Relaxed structures: CaNi2Ga2

Films of CaNi2Ga2 with (100) faces were cut to different thicknesses. Each has the bulk's composition, and bare surfaces. The in-plane lattice was held at the bulk's, and all atoms relaxed.

CaNi2Ga2 (P4/nmm), relaxed in PBEsol (our DFT code):
{"group": "P4/nmm", "origin": 2, "cell": {"a": 4.12, "c": 9.525}, "sites": [["Ca", "2c", 0.25, 0.25, 0.7565], ["Ga", "2b", 0.25, 0.75, 0.5], ["Ga", "2c", 0.25, 0.25, 0.1223], ["Ni", "2a", 0.25, 0.75, 0], ["Ni", "2c", 0.25, 0.25, 0.37]]}

CaNi2Ga2 (P4/nmm), relaxed in WC (SIESTA):
{"group": "P4/nmm", "origin": 2, "cell": {"a": 4.133, "c": 9.548}, "sites": [["Ca", "2c", 0.25, 0.25, 0.7554], ["Ga", "2b", 0.25, 0.75, 0.5], ["Ga", "2c", 0.25, 0.25, 0.1237], ["Ni", "2a", 0.25, 0.75, 0], ["Ni", "2c", 0.25, 0.25, 0.3707]]}

The (100) surface of CaNi2Ga2 (P4/nmm), 4.1 Å film, relaxed in r2SCAN (our DFT code):
10
Lattice="4.1485 0 0 0 9.5393 0 0 0 15.0598" pbc="T T F"
Ca 2.074 2.177 6.056
Ga 0 6.076 6.423
Ga 2.074 7.912 6.775
Ni 0 9.135 6.995
Ni 2.074 5.528 7.396
Ni 0 4.011 7.664
Ni 2.074 0.404 8.065
Ga 0 1.627 8.284
Ga 2.074 3.463 8.637
Ca 0 7.363 9.004

The (100) surface of CaNi2Ga2 (P4/nmm), 4.1 Å film, relaxed in PBEsol (our DFT code):
10
Lattice="4.1196 0 0 0 9.5252 0 0 0 15.0598" pbc="T T F"
Ca 2.06 2.198 6.096
Ga 0 6.052 6.389
Ga 2.06 7.899 6.756
Ni 0 9.127 6.995
Ni 2.06 5.518 7.392
Ni 0 4.007 7.668
Ni 2.06 0.398 8.065
Ga 0 1.626 8.303
Ga 2.06 3.473 8.671
Ca 0 7.328 8.964

The (100) surface of CaNi2Ga2 (P4/nmm), 4.1 Å film, relaxed in WC (SIESTA):
10
Lattice="4.1336 0 0 0 9.5473 0 0 0 15.0598" pbc="T T F"
Ca 2.067 2.301 6.173
Ga 0 5.975 6.289
Ga 2.067 7.917 6.716
Ni 0 9.158 7.018
Ni 2.067 5.529 7.34
Ni 0 4.018 7.72
Ni 2.067 0.389 8.042
Ga 0 1.63 8.343
Ga 2.067 3.572 8.771
Ca 0 7.247 8.887

The (100) surface of CaNi2Ga2 (P4/nmm), 6.2 Å film, relaxed in r2SCAN (our DFT code):
15
Lattice="4.1485 0 0 0 9.5393 0 0 0 17.1196" pbc="T T F"
Ga 2.074 8.393 6.393
Ca 2.074 2.288 6.55
Ga 0 4.85 6.49
Ni 2.074 6.01 6.494
Ni 0 9.339 6.872
Ni 2.074 0.035 8.56
Ga 0 1.315 8.56
Ni 0 3.609 8.56
Ga 2.074 4.832 8.56
Ca 0 7.158 8.56
Ni 0 9.339 10.248
Ca 2.074 2.288 10.57
Ga 0 4.85 10.63
Ni 2.074 6.01 10.626
Ga 2.074 8.393 10.727

The (100) surface of CaNi2Ga2 (P4/nmm), 6.2 Å film, relaxed in PBEsol (our DFT code):
15
Lattice="4.1196 0 0 0 9.5252 0 0 0 17.1196" pbc="T T F"
Ga 2.06 8.365 6.401
Ga 0 4.845 6.481
Ni 2.06 6 6.505
Ca 2.06 2.285 6.58
Ni 0 9.328 6.89
Ni 2.06 0.042 8.56
Ga 0 1.332 8.56
Ni 0 3.611 8.56
Ga 2.06 4.821 8.56
Ca 0 7.14 8.56
Ni 0 9.328 10.229
Ca 2.06 2.285 10.54
Ga 0 4.845 10.638
Ni 2.06 6 10.615
Ga 2.06 8.365 10.719

The (100) surface of CaNi2Ga2 (P4/nmm), 6.2 Å film, relaxed in WC (SIESTA):
15
Lattice="4.1336 0 0 0 9.5473 0 0 0 17.1196" pbc="T T F"
Ga 0 4.846 6.426
Ga 2.067 8.367 6.415
Ni 2.067 5.99 6.49
Ca 2.067 2.318 6.584
Ni 0 9.329 6.964
Ni 2.067 0.061 8.56
Ga 0 1.395 8.56
Ni 0 3.666 8.56
Ga 2.067 4.839 8.56
Ca 0 7.116 8.56
Ni 0 9.329 10.156
Ca 2.067 2.318 10.535
Ni 2.067 5.99 10.63
Ga 0 4.846 10.693
Ga 2.067 8.367 10.704

The (100) surface of CaNi2Ga2 (P4/nmm), 8.2 Å film, relaxed in r2SCAN (our DFT code):
20
Lattice="4.1485 0 0 0 9.5393 0 0 0 19.1793" pbc="T T F"
Ga 0 4.816 6.422
Ga 2.074 8.341 6.424
Ni 2.074 5.962 6.495
Ca 2.074 2.252 6.564
Ni 0 9.338 6.884
Ni 2.074 0.022 8.527
Ni 0 3.576 8.479
Ga 2.074 4.81 8.567
Ca 0 7.153 8.558
Ga 0 1.242 8.654
Ga 2.074 8.297 10.525
Ca 2.074 2.386 10.621
Ga 0 4.729 10.612
Ni 2.074 5.964 10.7
Ni 0 9.517 10.653
Ni 2.074 0.201 12.296
Ca 0 7.287 12.616
Ni 0 3.578 12.685
Ga 0 1.199 12.755
Ga 2.074 4.723 12.758

The (100) surface of CaNi2Ga2 (P4/nmm), 8.2 Å film, relaxed in PBEsol (our DFT code):
20
Lattice="4.1196 0 0 0 9.5252 0 0 0 19.1793" pbc="T T F"
Ga 0 4.812 6.417
Ga 2.06 8.318 6.431
Ni 2.06 5.954 6.513
Ca 2.06 2.248 6.602
Ni 0 9.342 6.903
Ni 2.06 0.029 8.518
Ni 0 3.572 8.473
Ga 2.06 4.807 8.579
Ca 0 7.143 8.551
Ga 0 1.252 8.682
Ga 2.06 8.274 10.498
Ca 2.06 2.383 10.629
Ga 0 4.718 10.6
Ni 2.06 5.953 10.707
Ni 0 9.496 10.661
Ni 2.06 0.183 12.277
Ca 0 7.277 12.577
Ga 0 1.208 12.749
Ni 0 3.571 12.666
Ga 2.06 4.713 12.763

The (100) surface of CaNi2Ga2 (P4/nmm), 8.2 Å film, relaxed in WC (SIESTA):
20
Lattice="4.1336 0 0 0 9.5473 0 0 0 19.1793" pbc="T T F"
Ga 0 4.822 6.324
Ni 2.067 5.945 6.52
Ga 2.067 8.324 6.452
Ca 2.067 2.273 6.615
Ni 0 9.358 6.961
Ni 0 3.622 8.422
Ca 0 7.128 8.536
Ni 2.067 0.048 8.555
Ga 2.067 4.826 8.595
Ga 0 1.31 8.691
Ga 2.067 8.237 10.488
Ca 2.067 2.42 10.643
Ga 0 4.721 10.585
Ni 0 9.499 10.624
Ni 2.067 5.925 10.757
Ni 2.067 0.189 12.219
Ca 0 7.274 12.564
Ga 0 1.223 12.728
Ni 0 3.603 12.66
Ga 2.067 4.725 12.855
